Crystal record: NaGaPH (P3m1)

The starting structure is a calculated one, made by putting other elements into a structure from the Materials Project or the Crystallography Open Database and relaxing it with the learned potential PET-OMat.

Structure relaxed by r2SCAN in the program VASP. Also run on that structure: the hybrid HSE06 (VASP).

Computing times, on virtual CPUs of a shared Intel Xeon server
Method | k-points | One run
r2SCAN (VASP) | 9×9×5 | not given
MS2 (GPAW) | 9×9×5 | 36 s on 2 CPUs
TASK (VASP) | 9×9×5 | not given
HSE06 (VASP) | 5×5×3 | not given
DD-RSH-CAM (VASP) | 5×5×3 | not given
RPA@r2SCAN (VASP) | n/a | not given
One run is the wall time to compute the 4-atom cell from scratch, at fixed geometry with those k-points, plus any analysis of its bands, orbitals and charges, which differs between methods. One run of DD-RSH-CAM (VASP) leaves out the run for its permittivity. The RPA's time for a cell covers about twenty starts of its program, on the primitive cell and several k-meshes, which count as one run.

The formation energy's elemental references include orthorhombic P. A mobility here is the drift mobility that phonons alone allow, with no impurities, defects or alloy disorder; a Hall mobility can be 0.6 to 2 times that. It is from the Boltzmann equation at the r2SCAN geometry, with bands fitted to a separate HSE06 run and spin–orbit coupling added. The phonons and couplings are PBEsol's, as the program for them takes no meta-GGA. The phonons are adjusted to match the speeds of sound and zone-centre vibrations of r2SCAN (VASP), and PBEsol's permittivity is lowered by a rule tuned to measured ones. In tests with r2SCAN the mobility was 0.7 to 1.2 times the highest measured one for the purest crystals (Si, Ge, GaAs and InP). Across 33 crystals this ratio was typically 1.3, as it was with PBEsol, and between 0.8 and 5 in four cases out of five. A change of under about 10% can be numerical.

The crystal is trigonal (P3m1). Its primitive cell in POSCAR format:
NaGaPH
1.0
3.8146 0 0
-1.9073 3.3035 0
0 0 5.4573
H Na P Ga
1 1 1 1
Direct
0.3333 0.6667 0.1825
0 0 0.0056
0.6667 0.3333 0.6352
0.3333 0.6667 0.4837

Band gap (eV): r2SCAN gives 2.26, HSE06 gives 2.65
Formation energy (eV/atom): r2SCAN gives −0.454
Volume per atom (Å³): r2SCAN gives 17.19
Electron mobility at 300 K (mean over directions), in cm²/(V s): r2SCAN gives 142

In r2SCAN the gap is indirect; the valence edge is mainly P p and Ga p.

At 0 K, r2SCAN finds no imaginary vibration at the zone centre. The RPA's numerical error is about 5 meV per atom in a crystal with a clear gap and 15 in one without, or at times three times that, so it doesn't resolve smaller differences. In RPA@r2SCAN (VASP), at the r2SCAN geometry, this crystal's formation energy from the elements is −0.453 eV/atom.